Relaxed structures: ZrCoZn4

One point defect at a time was put into ZrCoZn4: Co vacancy; Zn-on-Co antisite; Zn vacancy (next to 2 Co). The perfect cell has 24 atoms. Its lattice was held, and the atoms relaxed.

A neutral Co vacancy in ZrCoZn4 (Pmma), 24-atom cell, relaxed in r2SCAN:
{"group": "Fmm2", "cell": {"a": 8.094, "b": 13.563, "c": 12.954}, "sites": [["Co", "4a", 0, 0, 0.9916], ["Co", "8c", 0, 0.232, 0.2622], ["Zn", "8b", 0.25, 0.25, 0.3976], ["Zn", "8c", 0, 0.1005, 0.396], ["Zn", "8c", 0, 0.1295, 0.8706], ["Zn", "8d", 0.2338, 0, 0.8438], ["Zn", "16e", 0.2387, 0.1543, 0.7157], ["Zn", "16e", 0.2466, 0.0952, 0.5288], ["Zr", "4a", 0, 0, 0.1805], ["Zr", "4a", 0, 0, 0.6695], ["Zr", "8c", 0, 0.2462, 0.0711]]}

A neutral Co vacancy in ZrCoZn4 (Pmma), 24-atom cell, relaxed in PBEsol:
{"group": "Fmm2", "cell": {"a": 8.052, "b": 13.44, "c": 12.913}, "sites": [["Co", "4a", 0, 0, 0.9928], ["Co", "8c", 0, 0.2307, 0.2621], ["Zn", "8b", 0.25, 0.25, 0.3976], ["Zn", "8c", 0, 0.1003, 0.3975], ["Zn", "8c", 0, 0.1294, 0.8702], ["Zn", "8d", 0.2339, 0, 0.8431], ["Zn", "16e", 0.2375, 0.1538, 0.7152], ["Zn", "16e", 0.2461, 0.0957, 0.5289], ["Zr", "4a", 0, 0, 0.1814], ["Zr", "4a", 0, 0, 0.6686], ["Zr", "8c", 0, 0.2452, 0.0709]]}

A neutral Co vacancy in ZrCoZn4 (Pmma), 24-atom cell, relaxed in r2SCAN+rVV10:
{"group": "Fmm2", "cell": {"a": 8.063, "b": 13.494, "c": 12.915}, "sites": [["Co", "4a", 0, 0, 0.9918], ["Co", "8c", 0, 0.2314, 0.2625], ["Zn", "8b", 0.25, 0.25, 0.3974], ["Zn", "8c", 0, 0.1002, 0.3966], ["Zn", "8c", 0, 0.1294, 0.8704], ["Zn", "8d", 0.2339, 0, 0.8438], ["Zn", "16e", 0.2383, 0.1542, 0.7157], ["Zn", "16e", 0.2465, 0.0954, 0.5287], ["Zr", "4a", 0, 0, 0.181], ["Zr", "4a", 0, 0, 0.669], ["Zr", "8c", 0, 0.2459, 0.0708]]}

A neutral Zn-on-Co antisite in ZrCoZn4 (Pmma), 24-atom cell, relaxed in r2SCAN:
{"group": "Fmm2", "cell": {"a": 8.094, "b": 13.563, "c": 12.954}, "sites": [["Co", "4a", 0, 0, 0.993], ["Co", "8c", 0, 0.2475, 0.7507], ["Zn", "4a", 0, 0, 0.4924], ["Zn", "8b", 0.25, 0.25, 0.3979], ["Zn", "8c", 0, 0.1271, 0.3678], ["Zn", "8c", 0, 0.1284, 0.878], ["Zn", "8d", 0.2443, 0, 0.853], ["Zn", "16e", 0.2435, 0.0974, 0.0338], ["Zn", "16e", 0.2491, 0.1526, 0.2184], ["Zr", "4a", 0, 0, 0.1785], ["Zr", "4a", 0, 0, 0.6972], ["Zr", "8c", 0, 0.2454, 0.5677]]}

A neutral Zn-on-Co antisite in ZrCoZn4 (Pmma), 24-atom cell, relaxed in PBEsol:
{"group": "Fmm2", "cell": {"a": 8.052, "b": 13.44, "c": 12.913}, "sites": [["Co", "4a", 0, 0, 0.9936], ["Co", "8c", 0, 0.2477, 0.7499], ["Zn", "4a", 0, 0, 0.4939], ["Zn", "8b", 0.25, 0.25, 0.3982], ["Zn", "8c", 0, 0.1264, 0.3678], ["Zn", "8c", 0, 0.1285, 0.8778], ["Zn", "8d", 0.2444, 0, 0.8528], ["Zn", "16e", 0.2434, 0.0981, 0.034], ["Zn", "16e", 0.2491, 0.1519, 0.2182], ["Zr", "4a", 0, 0, 0.179], ["Zr", "4a", 0, 0, 0.6976], ["Zr", "8c", 0, 0.2454, 0.5671]]}

A neutral Zn-on-Co antisite in ZrCoZn4 (Pmma), 24-atom cell, relaxed in r2SCAN+rVV10:
{"group": "Fmm2", "cell": {"a": 8.063, "b": 13.494, "c": 12.915}, "sites": [["Co", "4a", 0, 0, 0.993], ["Co", "8c", 0, 0.2477, 0.7507], ["Zn", "4a", 0, 0, 0.4926], ["Zn", "8b", 0.25, 0.25, 0.3977], ["Zn", "8c", 0, 0.1269, 0.368], ["Zn", "8c", 0, 0.1284, 0.8779], ["Zn", "8d", 0.2445, 0, 0.8532], ["Zn", "16e", 0.2437, 0.0976, 0.0338], ["Zn", "16e", 0.2491, 0.1524, 0.2184], ["Zr", "4a", 0, 0, 0.1788], ["Zr", "4a", 0, 0, 0.6973], ["Zr", "8c", 0, 0.2456, 0.5674]]}

A neutral Zn vacancy (next to 2 Co) in ZrCoZn4 (Pmma), 24-atom cell, relaxed in r2SCAN:
{"group": "C2/m", "cell": {"a": 12.954, "b": 8.094, "c": 9.378, "beta": 133.69}, "sites": [["Co", "4i", 0.2089, 0, 0.204], ["Co", "4i", 0.249, 0.5, 0.2555], ["Zn", "2b", 0, 0.5, 0], ["Zn", "4i", 0.2491, 0.5, 0.5068], ["Zn", "8j", 0.0988, 0.2475, 0.2429], ["Zn", "8j", 0.1257, 0.2583, 0.5622], ["Zn", "8j", 0.1806, 0.2545, 0.0501], ["Zr", "4i", 0.0661, 0, 0.7461], ["Zr", "4i", 0.0805, 0.5, 0.7555]]}

A neutral Zn vacancy (next to 2 Co) in ZrCoZn4 (Pmma), 24-atom cell, relaxed in PBEsol:
{"group": "C2/m", "cell": {"a": 12.913, "b": 8.052, "c": 9.319, "beta": 133.86}, "sites": [["Co", "4i", 0.194, 0, 0.1881], ["Co", "4i", 0.2481, 0, 0.7405], ["Zn", "2b", 0, 0.5, 0], ["Zn", "4i", 0.2466, 0.5, 0.5071], ["Zn", "8j", 0.097, 0.2482, 0.2412], ["Zn", "8j", 0.1255, 0.2615, 0.5615], ["Zn", "8j", 0.1811, 0.257, 0.0495], ["Zr", "4i", 0.0641, 0, 0.745], ["Zr", "4i", 0.0865, 0.5, 0.7589]]}

A neutral Zn vacancy (next to 2 Co) in ZrCoZn4 (Pmma), 24-atom cell, relaxed in r2SCAN+rVV10:
{"group": "C2/m", "cell": {"a": 12.915, "b": 8.063, "c": 9.339, "beta": 133.74}, "sites": [["Co", "4i", 0.1982, 0, 0.1931], ["Co", "4i", 0.2498, 0, 0.7422], ["Zn", "2b", 0, 0.5, 0], ["Zn", "4i", 0.2479, 0.5, 0.5075], ["Zn", "8j", 0.098, 0.2486, 0.2423], ["Zn", "8j", 0.126, 0.2601, 0.5623], ["Zn", "8j", 0.1807, 0.2561, 0.05], ["Zr", "4i", 0.0649, 0, 0.7457], ["Zr", "4i", 0.0838, 0.5, 0.7571]]}
